Computed properties of HfTiCoNi (Amm2)

HfTiCoNi was built from HfZrCoNi (Amm2) by replacing Zr by Ti.

We optimised the atoms and lattice with plane-wave r2SCAN in our DFT code, keeping the symmetry. We then ran RPA@r2SCAN (VASP) on the result. For comparison we relaxed it with the hybrid HSE06 (our DFT code) and PBEsol (our DFT code).

Computing times, on virtual CPUs of a shared AMD EPYC server
Method | k-points | One run
r2SCAN (our DFT code) | 10×13×13 | 2 min on 1 CPU
PBEsol (our DFT code) | 10×13×13 | 90 s on 1 CPU
r2SCAN+rVV10 (our DFT code) | 10×13×13 | 82 s on 1 CPU
HSE06 (our DFT code) | 8×11×11 | 56 s on 6 CPUs
RPA@r2SCAN (VASP) | n/a | not given
One run is the wall time to compute the 4-atom cell from scratch, at fixed geometry with those k-points, plus any analysis of its bands, orbitals and charges, which differs between methods. The RPA's time for a cell covers about twenty starts of its program, on the primitive cell and several k-meshes, which count as one run.

The properties listed below are for a state with no moment on Co or Ni. The RPA's numerical error is about 5 meV per atom in a crystal with a clear gap and 15 in one without, or at times three times that, so it doesn't resolve smaller differences. Its formation energies count from magnetic elements whose own energies can be 0.1 to 0.2 eV per atom off. The Fermi velocity is from interpolated bands, which at times puts it 10 to 20% too low. HSE06 tends to make a metal's bands too wide and its moments too large, so a GGA is often nearer to measurement. The density of states is a broadened average over interpolated bands, and can be 20% or more from the value at the Fermi level itself.

The crystal is orthorhombic (Amm2). Its primitive cell in extended XYZ format, in Å:
4
Lattice="-4.036 0 0 0 1.5085 -4.7819 0 -1.5085 -4.7819" pbc="T T T"
Co 0 0 -2.589
Ni -2.018 0 -4.211
Ti -2.018 0 -6.896
Hf 0 0 -0.036

Formation energy (eV/atom): r2SCAN gives −0.330, HSE06 gives −0.232, PBEsol gives −0.402, RPA@r2SCAN gives −0.314
Volume per atom (Å³): r2SCAN gives 14.56, HSE06 gives 14.51, PBEsol gives 14.33
Bulk modulus (GPa): PBEsol gives 169
Density of states at E_F (states/eV per atom): r2SCAN gives 0.80, HSE06 gives 0.65, PBEsol gives 0.85
Shear modulus (GPa): PBEsol gives 32
Debye temperature from elasticity (K): PBEsol gives 249
Highest phonon at Γ (cm⁻¹): r2SCAN gives 248, HSE06 gives 251, PBEsol gives 250
Mean Fermi velocity (10⁵ m/s): r2SCAN gives 2.6, HSE06 gives 3.2, PBEsol gives 2.6

It has no band gap in r2SCAN. It has none in HSE06 either.

At 0 K, r2SCAN finds no imaginary vibration at the zone centre, though HSE06 finds it unstable against strain.